Computed properties of CdCu6Si (P-6m2)

CdCu6Si was derived from AuCu6Si (P-6m2) by replacing Au by Cd.

Our DFT code relaxed the cell in r2SCAN, with our DFT code's soft PAW datasets, plane waves to 500 eV, Gaussian smearing of 0.1 eV. A copy was also relaxed with PBEsol (our DFT code) and the machine-learned potential PET-MAD-S 1.6.

Computing times, on virtual CPUs of a shared AMD EPYC server
Method | k-points | One run
r2SCAN (our DFT code) | 8×8×9 | 75 s on 1 CPU
PBEsol (our DFT code) | 8×8×9 | 41 s on 1 CPU
TM (VASP) | 8×8×9 | not given
r2SCAN+rVV10 (VASP) | 8×8×9 | not given
HSE06 (our DFT code) | 7×7×7 | 2.7 min on 6 CPUs
PET-MAD-S 1.6 | n/a | under 1 s on 1 CPU
One run is the wall time to compute the 8-atom cell from scratch, at fixed geometry with those k-points, plus any analysis of its bands, orbitals and charges, which differs between methods.

The resistivity is only the part that phonons cause in a perfect, ordered crystal, by the Boltzmann equation with harmonic phonons and no thermal expansion. In tests, half of 74 compounds measured 1.1 to 2 times r2SCAN's value, or 1.2 to 2.1 times PBEsol's, in part from their defects. A quarter measured more, carbides often several times as much, and a few about a third less than was computed. The mean over directions is the inverse of the mean conductivity, and is near a polycrystal's value.

data_CdCu6Si
_symmetry_space_group_name_H-M 'P-6m2'
_symmetry_Int_Tables_number 187
_cell_length_a 5.246
_cell_length_b 5.246
_cell_length_c 4.215
_cell_angle_alpha 90
_cell_angle_beta 90
_cell_angle_gamma 120
loop_
_atom_site_label
_atom_site_fract_x
_atom_site_fract_y
_atom_site_fract_z
Si1 0 0 0.5
Cu1 0.1643 0.3286 0
Cu2 0.0156 0.5078 0.5
Cd1 0.6667 0.3333 0

Method | Formation energy (eV/atom) | Volume per atom (Å³) | Resistivity from phonons at 300 K (mean over directions), in μΩ cm | Bulk modulus (GPa)
r2SCAN | 0.027 | 12.56 | 9.39 | n/a
PBEsol | −0.008 | 12.40 | 8.62 | 150
PET-MAD-S 1.6 | 0.016 | 12.60 | n/a | 129

It has no band gap in r2SCAN. It has none in HSE06 either.

At 0 K, r2SCAN finds no imaginary vibration in a supercell of 96 atoms. In r2SCAN it is unstable against its elements.